Relaxed structures: AuSn2Sb

Films of AuSn2Sb with (11-20) faces were cut to different thicknesses. Each has the bulk's composition, and bare surfaces. Indices refer to the conventional cell of the ordered crystal (R-3m). The in-plane lattice was held at the bulk's, and all atoms relaxed.

The (11-20) surface of AuSn2Sb (R-3m), 4.2 Å film, relaxed in r2SCAN:
8
Lattice="7.1162 0.0167 0 -2.5174 6.8602 0 0 0 15.0963" pbc="T T F"
Sb 3.558 0.008 5.996
Au -1.259 3.43 6.647
Sn 1.14 1.951 6.889
Sn 3.459 4.926 6.889
Sn 4.718 1.496 8.207
Sn -0.119 5.381 8.207
Au 0 0 8.449
Sb 2.299 3.438 9.1

The (11-20) surface of AuSn2Sb (R-3m), 4.2 Å film, relaxed in PBEsol:
8
Lattice="7.0263 0.0004 0 -2.5011 6.8159 0 0 0 15.0963" pbc="T T F"
Sb 3.513 0 5.949
Au -1.251 3.408 6.659
Sn 1.144 1.952 6.903
Sn 3.381 4.865 6.903
Sn 4.632 1.457 8.193
Sn -0.107 5.36 8.193
Au 0 0 8.437
Sb 2.263 3.408 9.147

The (11-20) surface of AuSn2Sb (R-3m), 6.3 Å film, relaxed in r2SCAN:
12
Lattice="7.1162 0.0167 0 -2.5174 6.8602 0 0 0 17.1926" pbc="T T F"
Sb 3.558 0.008 6.389
Sn 0.928 1.699 6.695
Au -1.259 3.43 6.718
Sn 3.671 5.178 6.695
Au 0 0 8.596
Sn 4.726 1.583 8.596
Sb 2.299 3.438 8.596
Sn -0.127 5.293 8.596
Sn 0.928 1.699 10.498
Au -1.259 3.43 10.475
Sn 3.671 5.178 10.498
Sb 3.558 0.008 10.803

The (11-20) surface of AuSn2Sb (R-3m), 6.3 Å film, relaxed in PBEsol:
12
Lattice="7.0263 0.0004 0 -2.5011 6.8159 0 0 0 17.1926" pbc="T T F"
Sb 3.513 0 6.38
Sn 0.915 1.675 6.679
Au -1.251 3.408 6.724
Sn 3.61 5.142 6.679
Au 0 0 8.596
Sn 4.68 1.56 8.596
Sb 2.263 3.408 8.596
Sn -0.154 5.256 8.596
Sn 0.915 1.675 10.513
Au -1.251 3.408 10.469
Sn 3.61 5.142 10.513
Sb 3.513 0 10.812

The (11-20) surface of AuSn2Sb (R-3m), 8.4 Å film, relaxed in r2SCAN:
16
Lattice="7.1162 0.0167 0 -2.5174 6.8602 0 0 0 19.2889" pbc="T T F"
Sb 3.558 0.008 6.25
Au -1.259 3.43 6.544
Sn 0.853 1.584 6.711
Sn 3.746 5.293 6.711
Sn 4.768 1.625 8.376
Sn -0.169 5.252 8.376
Sb 2.299 3.438 8.466
Au 0 0 8.838
Au -1.259 3.43 10.451
Sb 3.558 0.008 10.823
Sn 1.09 1.822 10.913
Sn 3.509 5.055 10.913
Sn 5.005 1.863 12.578
Sn -0.406 5.014 12.578
Au 0 0 12.745
Sb 2.299 3.438 13.039

The (11-20) surface of AuSn2Sb (R-3m), 8.4 Å film, relaxed in PBEsol:
16
Lattice="7.0263 0.0004 0 -2.5011 6.8159 0 0 0 19.2889" pbc="T T F"
Sb 3.513 0 6.257
Au -1.251 3.408 6.628
Sn 0.794 1.505 6.752
Sn 3.732 5.312 6.752
Sn 4.699 1.564 8.411
Sn -0.173 5.252 8.411
Sb 2.263 3.408 8.458
Au 0 0 8.954
Au -1.251 3.408 10.335
Sb 3.513 0 10.83
Sn 1.077 1.844 10.878
Sn 3.448 4.972 10.878
Sn 4.982 1.904 12.537
Sn -0.457 4.913 12.537
Au 0 0 12.661
Sb 2.263 3.408 13.032
